Relaxed structures: Nb2MoAl3N6

One point defect at a time was put into Nb2MoAl3N6: Nb-on-Al antisite (site 1 of 3); Al vacancy (site 3 of 3). The perfect cell has 48 atoms. Its lattice was held, and the atoms relaxed.

A neutral Nb-on-Al antisite (site 1 of 3) in Nb2MoAl3N6 (P3m1), 48-atom cell, relaxed in r2SCAN:
{"group": "P3m1", "cell": {"a": 6.195, "c": 16.801}, "sites": [["Al", "1a", 0, 0, 0.1777], ["Al", "1b", "1/3", "2/3", 0.3189], ["Al", "3d", 0.0027, 0.5013, 0.8308], ["Al", "3d", 0.3348, 0.1674, 0.3224], ["Al", "3d", 0.5006, 0.0011, 0.172], ["Mo", "1b", "1/3", "2/3", 0.6517], ["Mo", "3d", 0.3278, 0.1639, 0.6591], ["N", "1a", 0, 0, 0.0667], ["N", "1a", 0, 0, 0.3526], ["N", "1a", 0, 0, 0.7278], ["N", "1b", "1/3", "2/3", 0.2058], ["N", "1b", "1/3", "2/3", 0.5352], ["N", "1b", "1/3", "2/3", 0.8708], ["N", "3d", 0.004, 0.502, 0.3546], ["N", "3d", 0.0045, 0.5023, 0.7216], ["N", "3d", 0.0046, 0.5023, 0.0574], ["N", "3d", 0.3253, 0.1627, 0.547], ["N", "3d", 0.3363, 0.1681, 0.2083], ["N", "3d", 0.3619, 0.181, 0.8738], ["Nb", "1a", 0, 0, 0.4799], ["Nb", "1a", 0, 0, 0.8539], ["Nb", "1b", "1/3", "2/3", 0.9972], ["Nb", "3d", 0.3198, 0.1599, 0.9991], ["Nb", "3d", 0.509, 0.018, 0.4812]]}

A neutral Nb-on-Al antisite (site 1 of 3) in Nb2MoAl3N6 (P3m1), 48-atom cell, relaxed in PBEsol:
{"group": "P3m1", "cell": {"a": 6.174, "c": 16.769}, "sites": [["Al", "1a", 0, 0, 0.1766], ["Al", "1b", "1/3", "2/3", 0.3202], ["Al", "3d", 0.0033, 0.5016, 0.8306], ["Al", "3d", 0.3349, 0.1674, 0.323], ["Al", "3d", 0.5004, 0.0009, 0.1719], ["Mo", "1b", "1/3", "2/3", 0.6512], ["Mo", "3d", 0.3272, 0.1636, 0.6586], ["N", "1a", 0, 0, 0.065], ["N", "1a", 0, 0, 0.3544], ["N", "1a", 0, 0, 0.7269], ["N", "1b", "1/3", "2/3", 0.2068], ["N", "1b", "1/3", "2/3", 0.5344], ["N", "1b", "1/3", "2/3", 0.8712], ["N", "3d", 0.0034, 0.5017, 0.3566], ["N", "3d", 0.0036, 0.5018, 0.0571], ["N", "3d", 0.0053, 0.5026, 0.7205], ["N", "3d", 0.3248, 0.1624, 0.5461], ["N", "3d", 0.336, 0.168, 0.2088], ["N", "3d", 0.3613, 0.1807, 0.8737], ["Nb", "1a", 0, 0, 0.4808], ["Nb", "1a", 0, 0, 0.8527], ["Nb", "1b", "1/3", "2/3", 0.9966], ["Nb", "3d", 0.322, 0.161, 0.9982], ["Nb", "3d", 0.5081, 0.0163, 0.4827]]}

A neutral Al vacancy (site 3 of 3) in Nb2MoAl3N6 (P3m1), 48-atom cell, relaxed in r2SCAN:
{"group": "P3m1", "cell": {"a": 6.195, "c": 16.801}, "sites": [["Al", "1a", 0, 0, 0.835], ["Al", "1b", "1/3", "2/3", 0.3221], ["Al", "3d", 0.333, 0.1665, 0.3155], ["Al", "3d", 0.5011, 0.0021, 0.1767], ["Al", "3d", 0.5014, 0.0029, 0.8359], ["Mo", "1b", "1/3", "2/3", 0.6641], ["Mo", "3d", 0.335, 0.1675, 0.6562], ["N", "1a", 0, 0, 0.0383], ["N", "1a", 0, 0, 0.3595], ["N", "1a", 0, 0, 0.7229], ["N", "1b", "1/3", "2/3", 0.2092], ["N", "1b", "1/3", "2/3", 0.5518], ["N", "1b", "1/3", "2/3", 0.8732], ["N", "3d", 0.0059, 0.5029, 0.0568], ["N", "3d", 0.3331, 0.1666, 0.8749], ["N", "3d", 0.3405, 0.1703, 0.5408], ["N", "3d", 0.3491, 0.1745, 0.2081], ["N", "3d", 0.5007, 0.0014, 0.3587], ["N", "3d", 0.5018, 0.0037, 0.725], ["Nb", "1a", 0, 0, 0.4792], ["Nb", "1b", "1/3", "2/3", 0.9964], ["Nb", "3d", 0.0191, 0.5095, 0.4815], ["Nb", "3d", 0.3396, 0.1698, 0.0019]]}

A neutral Al vacancy (site 3 of 3) in Nb2MoAl3N6 (P3m1), 48-atom cell, relaxed in PBEsol:
{"group": "P3m1", "cell": {"a": 6.174, "c": 16.769}, "sites": [["Al", "1a", 0, 0, 0.8349], ["Al", "1b", "1/3", "2/3", 0.3228], ["Al", "3d", 0.3318, 0.1659, 0.3167], ["Al", "3d", 0.5004, 0.0009, 0.1765], ["Al", "3d", 0.5008, 0.0016, 0.8358], ["Mo", "1b", "1/3", "2/3", 0.6623], ["Mo", "3d", 0.3359, 0.1679, 0.6565], ["N", "1a", 0, 0, 0.0337], ["N", "1a", 0, 0, 0.3608], ["N", "1a", 0, 0, 0.7224], ["N", "1b", "1/3", "2/3", 0.2099], ["N", "1b", "1/3", "2/3", 0.5501], ["N", "1b", "1/3", "2/3", 0.8723], ["N", "3d", 0.0119, 0.5059, 0.057], ["N", "3d", 0.3326, 0.1663, 0.8751], ["N", "3d", 0.3395, 0.1697, 0.5416], ["N", "3d", 0.3464, 0.1732, 0.208], ["N", "3d", 0.5007, 0.0013, 0.3595], ["N", "3d", 0.5016, 0.0032, 0.724], ["Nb", "1a", 0, 0, 0.4814], ["Nb", "1b", "1/3", "2/3", 0.9968], ["Nb", "3d", 0.0138, 0.5069, 0.482], ["Nb", "3d", 0.3457, 0.1729, 0.0007]]}
